Relaxed structures: HfTiMoCo

One point defect at a time was put into HfTiMoCo: Ti vacancy; Hf-on-Co antisite; Mo-on-Hf antisite. The perfect cell has 32 atoms. Its lattice was held, and the atoms relaxed.

HfTiMoCo (F-43m), relaxed in PBEsol:
{"group": "F-43m", "cell": {"a": 6.222}, "sites": [["Co", "4c", 0.25, 0.25, 0.25], ["Hf", "4a", 0, 0, 0], ["Mo", "4d", 0.25, 0.25, 0.75], ["Ti", "4b", 0, 0, 0.5]]}

A neutral Ti vacancy in HfTiMoCo (F-43m), 32-atom cell, spin-polarized, relaxed in r2SCAN (doubtful):
{"group": "F-43m", "cell": {"a": 12.54}, "sites": [["Co", "16e", 0.1222, 0.1222, 0.8778], ["Co", "16e", 0.123, 0.123, 0.377], ["Hf", "4a", 0, 0, 0], ["Hf", "4b", 0, 0, 0.5], ["Hf", "24g", 0.0005, 0.25, 0.25], ["Mo", "16e", 0.1259, 0.1259, 0.1259], ["Mo", "16e", 0.1297, 0.1297, 0.6297], ["Ti", "4c", 0.25, 0.25, 0.25], ["Ti", "24f", 0, 0, 0.2506]]}

A neutral Ti vacancy in HfTiMoCo (F-43m), 32-atom cell, spin-polarized, relaxed in PBEsol:
{"group": "F-43m", "cell": {"a": 12.444}, "sites": [["Co", "16e", 0.1219, 0.1219, 0.8781], ["Co", "16e", 0.1235, 0.1235, 0.3765], ["Hf", "4a", 0, 0, 0], ["Hf", "4b", 0, 0, 0.5], ["Hf", "24g", 0.0021, 0.25, 0.75], ["Mo", "16e", 0.126, 0.126, 0.126], ["Mo", "16e", 0.1266, 0.1266, 0.6266], ["Ti", "4c", 0.25, 0.25, 0.25], ["Ti", "24f", 0, 0, 0.251]]}

A neutral Hf-on-Co antisite in HfTiMoCo (F-43m), 32-atom cell, relaxed in r2SCAN:
{"group": "F-43m", "cell": {"a": 12.54}, "sites": [["Co", "4b", 0, 0, 0.5], ["Co", "24g", 0.0005, 0.25, 0.75], ["Hf", "4a", 0, 0, 0], ["Hf", "16e", 0.1241, 0.1241, 0.6241], ["Hf", "16e", 0.1304, 0.1304, 0.1304], ["Mo", "4c", 0.25, 0.25, 0.25], ["Mo", "4d", 0.25, 0.25, 0.75], ["Mo", "24f", 0, 0, 0.2465], ["Ti", "16e", 0.124, 0.124, 0.376], ["Ti", "16e", 0.13, 0.13, 0.87]]}

A neutral Hf-on-Co antisite in HfTiMoCo (F-43m), 32-atom cell, relaxed in PBEsol:
{"group": "F-43m", "cell": {"a": 12.444}, "sites": [["Co", "4b", 0, 0, 0.5], ["Co", "24g", 0.0006, 0.25, 0.75], ["Hf", "4a", 0, 0, 0], ["Hf", "16e", 0.124, 0.124, 0.624], ["Hf", "16e", 0.1303, 0.1303, 0.1303], ["Mo", "4c", 0.25, 0.25, 0.25], ["Mo", "4d", 0.25, 0.25, 0.75], ["Mo", "24f", 0, 0, 0.247], ["Ti", "16e", 0.1238, 0.1238, 0.3762], ["Ti", "16e", 0.13, 0.13, 0.87]]}

A neutral Mo-on-Hf antisite in HfTiMoCo (F-43m), 32-atom cell, relaxed in r2SCAN:
{"group": "F-43m", "cell": {"a": 12.54}, "sites": [["Co", "16e", 0.1235, 0.1235, 0.8765], ["Co", "16e", 0.1269, 0.1269, 0.3731], ["Hf", "4b", 0, 0, 0.5], ["Hf", "24g", 0.0004, 0.25, 0.75], ["Mo", "4a", 0, 0, 0], ["Mo", "16e", 0.1205, 0.1205, 0.1205], ["Mo", "16e", 0.1248, 0.1248, 0.6248], ["Ti", "4c", 0.25, 0.25, 0.25], ["Ti", "4d", 0.25, 0.25, 0.75], ["Ti", "24f", 0, 0, 0.2484]]}

A neutral Mo-on-Hf antisite in HfTiMoCo (F-43m), 32-atom cell, relaxed in PBEsol:
{"group": "F-43m", "cell": {"a": 12.444}, "sites": [["Co", "16e", 0.1235, 0.1235, 0.8765], ["Co", "16e", 0.1268, 0.1268, 0.3732], ["Hf", "4b", 0, 0, 0.5], ["Hf", "24g", 0.0004, 0.25, 0.75], ["Mo", "4a", 0, 0, 0], ["Mo", "16e", 0.1209, 0.1209, 0.1209], ["Mo", "16e", 0.1248, 0.1248, 0.6248], ["Ti", "4c", 0.25, 0.25, 0.25], ["Ti", "4d", 0.25, 0.25, 0.75], ["Ti", "24f", 0, 0, 0.2481]]}
